Relaxed structures: CdHgSe2

One point defect at a time was put into CdHgSe2: Hg vacancy (site 2 of 3); Cd-on-Hg antisite (site 2 of 3). The perfect cell has 36 atoms. Its lattice was held, and the atoms relaxed.

CdHgSe2 (P3m1), relaxed in r2SCAN:
{"group": "P3m1", "cell": {"a": 4.357, "c": 21.332}, "sites": [["Cd", "1a", 0, 0, 0.8321], ["Cd", "1b", "1/3", "2/3", 0.3333], ["Cd", "1b", "1/3", "2/3", 0.6667], ["Hg", "1a", 0, 0, 0.1674], ["Hg", "1a", 0, 0, 0.5008], ["Hg", "1b", "1/3", "2/3", 0.9993], ["Se", "1a", 0, 0, 0.2932], ["Se", "1a", 0, 0, 0.6266], ["Se", "1a", 0, 0, 0.9571], ["Se", "1b", "1/3", "2/3", 0.125], ["Se", "1b", "1/3", "2/3", 0.4584], ["Se", "1b", "1/3", "2/3", 0.7917]]}

CdHgSe2 (P3m1), relaxed in r2SCAN+D4:
{"group": "P3m1", "cell": {"a": 4.34, "c": 21.25}, "sites": [["Cd", "1a", 0, 0, 0.1679], ["Cd", "1b", "1/3", "2/3", 0.3333], ["Cd", "1b", "1/3", "2/3", 0.6667], ["Hg", "1a", 0, 0, 0.4991], ["Hg", "1a", 0, 0, 0.8326], ["Hg", "1b", "1/3", "2/3", 0.0006], ["Se", "1a", 0, 0, 0.0429], ["Se", "1a", 0, 0, 0.3734], ["Se", "1a", 0, 0, 0.7068], ["Se", "1b", "1/3", "2/3", 0.2083], ["Se", "1b", "1/3", "2/3", 0.5416], ["Se", "1b", "1/3", "2/3", 0.875]]}

A neutral Hg vacancy (site 2 of 3) in CdHgSe2 (P3m1), 36-atom cell, relaxed in r2SCAN:
{"group": "P31m", "cell": {"a": 7.547, "c": 21.332}, "sites": [["Cd", "1a", 0, 0, 0.8298], ["Cd", "2b", "1/3", "2/3", 0.8284], ["Cd", "3c", 0, 0.6673, 0.3413], ["Cd", "3c", 0, 0.6757, 0.6608], ["Hg", "1a", 0, 0, 0.1712], ["Hg", "2b", "1/3", "2/3", 0.172], ["Hg", "2b", "1/3", "2/3", 0.4931], ["Hg", "3c", 0, 0.6658, 0], ["Se", "1a", 0, 0, 0.2956], ["Se", "1a", 0, 0, 0.6172], ["Se", "1a", 0, 0, 0.9566], ["Se", "2b", "1/3", "2/3", 0.2968], ["Se", "2b", "1/3", "2/3", 0.6239], ["Se", "2b", "1/3", "2/3", 0.9556], ["Se", "3c", 0, 0.6661, 0.1259], ["Se", "3c", 0, 0.6676, 0.7887], ["Se", "3c", 0, 0.6861, 0.4647]]}

A neutral Hg vacancy (site 2 of 3) in CdHgSe2 (P3m1), 36-atom cell, relaxed in PBEsol:
{"group": "P31m", "cell": {"a": 7.484, "c": 21.164}, "sites": [["Cd", "1a", 0, 0, 0.8301], ["Cd", "2b", "1/3", "2/3", 0.8282], ["Cd", "3c", 0, 0.6674, 0.342], ["Cd", "3c", 0, 0.6775, 0.6604], ["Hg", "1a", 0, 0, 0.1712], ["Hg", "2b", "1/3", "2/3", 0.1724], ["Hg", "2b", "1/3", "2/3", 0.493], ["Hg", "3c", 0, 0.6655, 0], ["Se", "1a", 0, 0, 0.2958], ["Se", "1a", 0, 0, 0.6142], ["Se", "1a", 0, 0, 0.9568], ["Se", "2b", "1/3", "2/3", 0.2972], ["Se", "2b", "1/3", "2/3", 0.6235], ["Se", "2b", "1/3", "2/3", 0.9555], ["Se", "3c", 0, 0.666, 0.1261], ["Se", "3c", 0, 0.668, 0.7882], ["Se", "3c", 0, 0.6891, 0.4654]]}

A neutral Hg vacancy (site 2 of 3) in CdHgSe2 (P3m1), 36-atom cell, relaxed in r2SCAN+D4:
{"group": "P31m", "cell": {"a": 7.517, "c": 21.25}, "sites": [["Cd", "1a", 0, 0, 0.8301], ["Cd", "2b", "1/3", "2/3", 0.8279], ["Cd", "3c", 0, 0.6683, 0.342], ["Cd", "3c", 0, 0.6769, 0.6603], ["Hg", "1a", 0, 0, 0.1708], ["Hg", "2b", "1/3", "2/3", 0.1727], ["Hg", "2b", "1/3", "2/3", 0.4929], ["Hg", "3c", 0, 0.6652, 0], ["Se", "1a", 0, 0, 0.2954], ["Se", "1a", 0, 0, 0.6151], ["Se", "1a", 0, 0, 0.9568], ["Se", "2b", "1/3", "2/3", 0.2975], ["Se", "2b", "1/3", "2/3", 0.6238], ["Se", "2b", "1/3", "2/3", 0.9552], ["Se", "3c", 0, 0.6656, 0.126], ["Se", "3c", 0, 0.6681, 0.7883], ["Se", "3c", 0, 0.6894, 0.4655]]}

A neutral Cd-on-Hg antisite (site 2 of 3) in CdHgSe2 (P3m1), 36-atom cell, relaxed in r2SCAN:
{"group": "P31m", "cell": {"a": 7.547, "c": 21.332}, "sites": [["Cd", "1a", 0, 0, 0.5011], ["Cd", "1a", 0, 0, 0.8322], ["Cd", "2b", "1/3", "2/3", 0.8319], ["Cd", "3c", 0, 0.6668, 0.3336], ["Cd", "3c", 0, 0.6671, 0.6665], ["Hg", "1a", 0, 0, 0.1672], ["Hg", "2b", "1/3", "2/3", 0.1677], ["Hg", "2b", "1/3", "2/3", 0.5005], ["Hg", "3c", 0, 0.6665, 0.9994], ["Se", "1a", 0, 0, 0.2932], ["Se", "1a", 0, 0, 0.6257], ["Se", "1a", 0, 0, 0.9572], ["Se", "2b", "1/3", "2/3", 0.2935], ["Se", "2b", "1/3", "2/3", 0.6264], ["Se", "2b", "1/3", "2/3", 0.957], ["Se", "3c", 0, 0.6664, 0.1251], ["Se", "3c", 0, 0.6669, 0.7915], ["Se", "3c", 0, 0.6689, 0.4587]]}

A neutral Cd-on-Hg antisite (site 2 of 3) in CdHgSe2 (P3m1), 36-atom cell, relaxed in PBEsol:
{"group": "P31m", "cell": {"a": 7.484, "c": 21.164}, "sites": [["Cd", "1a", 0, 0, 0.5011], ["Cd", "1a", 0, 0, 0.8321], ["Cd", "2b", "1/3", "2/3", 0.8319], ["Cd", "3c", 0, 0.6669, 0.3339], ["Cd", "3c", 0, 0.6671, 0.6666], ["Hg", "1a", 0, 0, 0.1673], ["Hg", "2b", "1/3", "2/3", 0.1677], ["Hg", "2b", "1/3", "2/3", 0.5006], ["Hg", "3c", 0, 0.6665, 0.9992], ["Se", "1a", 0, 0, 0.293], ["Se", "1a", 0, 0, 0.6257], ["Se", "1a", 0, 0, 0.9572], ["Se", "2b", "1/3", "2/3", 0.2934], ["Se", "2b", "1/3", "2/3", 0.6264], ["Se", "2b", "1/3", "2/3", 0.957], ["Se", "3c", 0, 0.6664, 0.1249], ["Se", "3c", 0, 0.6668, 0.7916], ["Se", "3c", 0, 0.6687, 0.4588]]}

A neutral Cd-on-Hg antisite (site 2 of 3) in CdHgSe2 (P3m1), 36-atom cell, relaxed in r2SCAN+D4:
{"group": "P31m", "cell": {"a": 7.517, "c": 21.25}, "sites": [["Cd", "1a", 0, 0, 0.5012], ["Cd", "1a", 0, 0, 0.8322], ["Cd", "2b", "1/3", "2/3", 0.8319], ["Cd", "3c", 0, 0.6668, 0.3336], ["Cd", "3c", 0, 0.6671, 0.6666], ["Hg", "1a", 0, 0, 0.1672], ["Hg", "2b", "1/3", "2/3", 0.1677], ["Hg", "2b", "1/3", "2/3", 0.5005], ["Hg", "3c", 0, 0.6665, 0.9994], ["Se", "1a", 0, 0, 0.2932], ["Se", "1a", 0, 0, 0.6257], ["Se", "1a", 0, 0, 0.9572], ["Se", "2b", "1/3", "2/3", 0.2935], ["Se", "2b", "1/3", "2/3", 0.6264], ["Se", "2b", "1/3", "2/3", 0.9569], ["Se", "3c", 0, 0.6664, 0.1251], ["Se", "3c", 0, 0.6669, 0.7915], ["Se", "3c", 0, 0.669, 0.4587]]}
